Relaxed structures: CsMnO4

Films of CsMnO4 with (001) faces were cut to different thicknesses. Each has the bulk's composition, and bare surfaces. The in-plane lattice was held at the bulk's, and all atoms relaxed.

CsMnO4 (Pnma), relaxed in HSE06:
{"group": "Pnma", "cell": {"a": 10.121, "b": 5.965, "c": 8.107}, "sites": [["Cs", "4c", 0.1887, 0.25, 0.1542], ["Mn", "4c", 0.0515, 0.25, 0.7053], ["O", "4c", 0.0975, 0.75, 0.352], ["O", "4c", 0.1466, 0.25, 0.5512], ["O", "8d", 0.079, 0.0337, 0.8135]]}

CsMnO4 (Pnma), relaxed in PBEsol:
{"group": "Pnma", "cell": {"a": 9.933, "b": 5.73, "c": 7.933}, "sites": [["Cs", "4c", 0.1892, 0.25, 0.1532], ["Mn", "4c", 0.0513, 0.25, 0.7083], ["O", "4c", 0.1028, 0.75, 0.3495], ["O", "4c", 0.1494, 0.25, 0.5486], ["O", "8d", 0.0802, 0.0225, 0.8205]]}

CsMnO4 (Pnma), relaxed in r2SCAN:
{"group": "Pnma", "cell": {"a": 10.054, "b": 5.751, "c": 7.976}, "sites": [["Cs", "4c", 0.1912, 0.25, 0.1529], ["Mn", "4c", 0.0486, 0.25, 0.7083], ["O", "4c", 0.1039, 0.75, 0.3464], ["O", "4c", 0.1435, 0.25, 0.5484], ["O", "8d", 0.0782, 0.0241, 0.819]]}

CsMnO4 (Pnma), relaxed in r2SCAN+rVV10:
{"group": "Pnma", "cell": {"a": 9.928, "b": 5.609, "c": 7.835}, "sites": [["Cs", "4c", 0.1993, 0.25, 0.1455], ["Mn", "4c", 0.035, 0.25, 0.7123], ["O", "4c", 0.1174, 0.25, 0.5379], ["O", "4c", 0.1235, 0.75, 0.3224], ["O", "8d", 0.0732, 0.0188, 0.8209]]}

The (001) surface of CsMnO4 (Pnma), 4.0 Å film, relaxed in HSE06:
12
Lattice="10.1302 0 0 0 5.954 0 0 0 16.1918" pbc="T T F"
O 4.309 1.488 6.915
O 6.898 1.488 6.903
O 0.546 0.185 7.478
O 0.546 2.792 7.478
Mn 5.607 1.488 7.81
Cs 3.075 4.465 8.109
Cs 8.14 4.465 8.083
Mn 0.542 1.488 8.381
O 5.611 0.185 8.714
O 5.611 2.792 8.714
O 1.833 1.488 9.288
O 9.374 1.488 9.277

The (001) surface of CsMnO4 (Pnma), 4.0 Å film, relaxed in PBEsol:
12
Lattice="9.9334 0 0 0 5.7304 0 0 0 16.1918" pbc="T T F"
O 4.182 1.433 6.992
O 6.81 1.433 6.985
O 0.534 0.114 7.379
O 0.534 2.751 7.379
Mn 5.498 1.433 7.9
Cs 3.015 4.298 8.102
Cs 7.982 4.298 8.089
Mn 0.532 1.433 8.292
O 5.501 0.114 8.813
O 5.501 2.751 8.813
O 1.843 1.433 9.207
O 9.149 1.433 9.199

The (001) surface of CsMnO4 (Pnma), 4.0 Å film, relaxed in r2SCAN:
12
Lattice="10.0403 0 0 0 5.7412 0 0 0 16.1918" pbc="T T F"
O 4.237 1.435 7.046
O 6.855 1.435 7.013
O 0.549 0.123 7.341
O 0.549 2.747 7.341
Mn 5.558 1.435 7.94
Cs 3.048 4.306 8.128
Cs 8.068 4.306 8.063
Mn 0.537 1.435 8.252
O 5.569 0.123 8.851
O 5.569 2.747 8.851
O 9.257 1.435 9.145
O 1.835 1.435 9.179

The (001) surface of CsMnO4 (Pnma), 4.0 Å film, relaxed in r2SCAN+rVV10:
12
Lattice="9.9275 0 0 0 5.6137 0 0 0 16.1918" pbc="T T F"
O 6.625 1.403 6.836
O 0.686 0.093 7.332
O 4.045 1.403 7.298
O 0.686 2.713 7.332
Cs 7.99 4.21 7.654
Mn 5.494 1.403 7.962
Mn 0.53 1.403 8.23
Cs 3.026 4.21 8.538
O 5.649 0.093 8.86
O 9.009 1.403 8.894
O 5.649 2.713 8.86
O 1.661 1.403 9.356

The (001) surface of CsMnO4 (Pnma), 7.9 Å film, relaxed in HSE06:
24
Lattice="10.1302 0 0 0 5.954 0 0 0 20.1595" pbc="T T F"
O 6.808 1.488 6.566
O 4.278 1.488 7.107
O 0.762 0.193 7.489
O 0.762 2.784 7.489
Cs 8.292 4.465 7.547
Mn 5.726 1.488 7.713
Mn 0.599 1.488 8.378
O 5.92 0.193 8.614
O 5.92 2.784 8.614
Cs 3.176 4.465 8.754
O 9.289 1.488 9.031
O 1.712 1.488 9.504
O 8.419 4.465 10.655
O 0.841 4.465 11.128
Cs 6.954 1.488 11.406
O 4.21 3.17 11.546
O 4.21 5.761 11.546
Mn 9.531 4.465 11.781
Mn 4.404 4.465 12.446
Cs 1.838 1.488 12.613
O 9.368 3.17 12.671
O 9.368 5.761 12.671
O 5.852 4.465 13.053
O 3.322 4.465 13.593

The (001) surface of CsMnO4 (Pnma), 7.9 Å film, relaxed in PBEsol:
24
Lattice="9.9334 0 0 0 5.7304 0 0 0 20.1595" pbc="T T F"
O 6.643 1.433 6.625
O 4.089 1.433 7.245
O 0.747 0.121 7.48
O 0.747 2.744 7.48
Cs 8.1 4.298 7.568
Mn 5.576 1.433 7.815
Mn 0.554 1.433 8.375
O 5.798 0.123 8.721
O 5.798 2.742 8.721
Cs 3.089 4.298 8.783
O 9.004 1.433 8.984
O 1.646 1.433 9.548
O 8.288 4.298 10.611
O 0.929 4.298 11.176
Cs 6.844 1.433 11.376
O 4.136 2.989 11.439
O 4.136 5.607 11.439
Mn 9.379 4.298 11.785
Mn 4.357 4.298 12.345
Cs 1.834 1.433 12.591
O 9.186 2.986 12.679
O 9.186 5.609 12.679
O 5.844 4.298 12.915
O 3.29 4.298 13.534

The (001) surface of CsMnO4 (Pnma), 7.9 Å film, relaxed in r2SCAN:
24
Lattice="10.0403 0 0 0 5.7412 0 0 0 20.1595" pbc="T T F"
O 6.666 1.435 6.627
O 4.128 1.435 7.282
O 0.738 0.131 7.493
O 0.738 2.74 7.493
Cs 8.165 4.306 7.506
Mn 5.619 1.435 7.829
Mn 0.539 1.435 8.386
O 5.853 0.131 8.727
O 5.853 2.74 8.727
Cs 3.109 4.306 8.757
O 9.096 1.435 8.982
O 1.62 1.435 9.563
O 8.42 4.306 10.597
O 0.944 4.306 11.177
Cs 6.932 1.435 11.403
O 4.188 3.001 11.432
O 4.188 5.611 11.432
Mn 9.501 4.306 11.773
Mn 4.421 4.306 12.33
Cs 1.876 1.435 12.653
O 9.302 3.001 12.667
O 9.302 5.611 12.667
O 5.912 4.306 12.878
O 3.375 4.306 13.532

The (001) surface of CsMnO4 (Pnma), 7.9 Å film, relaxed in r2SCAN+rVV10:
24
Lattice="9.9275 0 0 0 5.6137 0 0 0 20.1595" pbc="T T F"
O 6.51 1.403 6.64
O 3.991 1.403 7.379
O 0.711 0.101 7.515
O 0.711 2.706 7.515
Cs 8.026 4.21 7.468
Mn 5.502 1.403 7.875
Mn 0.479 1.403 8.403
O 5.765 0.101 8.765
O 5.765 2.706 8.765
Cs 3.038 4.21 8.797
O 8.898 1.403 8.936
O 1.513 1.403 9.619
O 8.414 4.21 10.54
O 1.03 4.21 11.224
Cs 6.889 1.403 11.363
O 4.163 2.908 11.395
O 4.163 5.513 11.395
Mn 9.449 4.21 11.757
Mn 4.426 4.21 12.285
O 9.217 2.908 12.645
O 9.217 5.512 12.645
Cs 1.901 1.403 12.691
O 5.936 4.21 12.781
O 3.418 4.21 13.52

The (001) surface of CsMnO4 (Pnma), 11.9 Å film, relaxed in HSE06:
36
Lattice="10.1302 0 0 0 5.954 0 0 0 24.1271" pbc="T T F"
O 6.745 1.488 6.492
O 4.22 1.488 7.057
Cs 8.249 4.465 7.441
O 0.732 0.192 7.486
O 0.732 2.785 7.486
Mn 5.674 1.488 7.65
Mn 0.54 1.488 8.371
O 5.875 0.193 8.548
O 5.875 2.784 8.548
Cs 3.124 4.465 8.73
O 9.207 1.488 8.972
O 1.613 1.488 9.533
O 8.485 4.465 10.532
O 0.867 4.465 11.176
Cs 6.922 1.488 11.338
O 4.223 3.177 11.511
O 4.223 5.754 11.511
Mn 9.52 4.465 11.726
Mn 4.455 4.465 12.401
O 9.288 3.177 12.617
O 9.288 5.754 12.617
Cs 1.857 1.488 12.789
O 5.932 4.465 12.951
O 3.42 4.465 13.595
O 6.678 1.488 14.594
O 4.142 1.488 15.155
Cs 8.189 4.465 15.397
O 0.81 0.193 15.58
O 0.81 2.784 15.58
Mn 5.605 1.488 15.756
Mn 0.609 1.488 16.477
O 5.797 0.192 16.641
O 5.797 2.785 16.641
Cs 3.184 4.465 16.686
O 9.286 1.488 17.07
O 1.68 1.488 17.635

The (001) surface of CsMnO4 (Pnma), 11.9 Å film, relaxed in PBEsol:
36
Lattice="9.9334 0 0 0 5.7304 0 0 0 24.1271" pbc="T T F"
O 6.559 1.433 6.583
O 4.022 1.433 7.27
O 0.733 0.12 7.512
O 0.733 2.745 7.512
Cs 8.066 4.298 7.499
Mn 5.524 1.433 7.8
Mn 0.5 1.433 8.398
O 5.767 0.123 8.7
O 5.767 2.742 8.7
Cs 3.048 4.298 8.827
O 8.921 1.433 8.933
O 1.533 1.433 9.622
O 8.408 4.298 10.512
Cs 6.836 1.433 11.339
O 0.994 4.298 11.277
O 4.164 2.995 11.472
O 4.164 5.601 11.472
Mn 9.404 4.298 11.763
Mn 4.438 4.298 12.364
O 9.131 2.995 12.655
O 9.131 5.601 12.655
Cs 1.869 1.433 12.788
O 5.961 4.298 12.85
O 3.441 4.298 13.615
O 6.499 1.433 14.505
O 3.954 1.433 15.194
Cs 8.015 4.298 15.3
O 0.8 0.123 15.427
O 0.8 2.742 15.427
Mn 5.466 1.433 15.729
Mn 0.557 1.433 16.327
O 5.699 0.12 16.615
O 5.699 2.745 16.615
Cs 3.099 4.298 16.629
O 8.988 1.433 16.857
O 1.592 1.433 17.544

The (001) surface of CsMnO4 (Pnma), 11.9 Å film, relaxed in r2SCAN:
36
Lattice="10.0403 0 0 0 5.7412 0 0 0 24.1271" pbc="T T F"
O 6.555 1.435 6.561
O 4.044 1.435 7.313
Cs 8.128 4.306 7.421
O 0.728 0.129 7.493
O 0.728 2.741 7.493
Mn 5.555 1.435 7.801
Mn 0.477 1.435 8.372
O 5.821 0.13 8.69
O 5.821 2.741 8.69
Cs 3.068 4.306 8.82
O 8.999 1.435 8.874
O 1.483 1.435 9.613
O 8.595 4.306 10.486
Cs 6.951 1.435 11.335
O 1.049 4.306 11.305
O 4.248 3.008 11.489
O 4.248 5.604 11.489
Mn 9.56 4.306 11.755
Mn 4.539 4.306 12.372
O 9.268 3.008 12.638
O 9.268 5.604 12.638
Cs 1.931 1.435 12.792
O 6.07 4.306 12.822
O 3.575 4.306 13.641
O 6.503 1.435 14.514
O 3.979 1.435 15.253
Cs 8.088 4.306 15.308
O 0.801 0.13 15.437
O 0.801 2.741 15.437
Mn 5.498 1.435 15.755
Mn 0.535 1.435 16.326
O 5.748 0.129 16.635
O 5.748 2.741 16.635
Cs 3.108 4.306 16.706
O 9.064 1.435 16.814
O 1.535 1.435 17.566

The (001) surface of CsMnO4 (Pnma), 11.9 Å film, relaxed in r2SCAN+rVV10:
36
Lattice="9.9275 0 0 0 5.6137 0 0 0 24.1271" pbc="T T F"
O 6.429 1.403 6.617
O 3.935 1.403 7.437
Cs 8.012 4.21 7.429
O 0.723 0.1 7.536
O 0.723 2.707 7.536
Mn 5.461 1.403 7.883
Mn 0.446 1.403 8.409
O 5.75 0.1 8.765
O 5.75 2.707 8.765
O 8.838 1.403 8.858
Cs 3.02 4.21 8.892
O 1.411 1.403 9.681
O 8.583 4.21 10.466
Cs 6.916 1.403 11.328
O 1.127 4.21 11.366
O 4.229 2.914 11.487
O 4.229 5.506 11.487
Mn 9.509 4.21 11.764
Mn 4.545 4.21 12.363
O 9.193 2.914 12.64
O 9.193 5.506 12.64
Cs 1.952 1.403 12.799
O 6.091 4.21 12.761
O 3.619 4.21 13.661
O 6.375 1.403 14.446
Cs 7.984 4.21 15.235
O 3.874 1.403 15.269
O 0.786 0.1 15.362
O 0.786 2.707 15.362
Mn 5.41 1.403 15.718
Mn 0.497 1.403 16.245
O 5.686 0.1 16.591
O 5.686 2.707 16.591
O 8.899 1.403 16.69
Cs 3.049 4.21 16.698
O 1.465 1.403 17.51
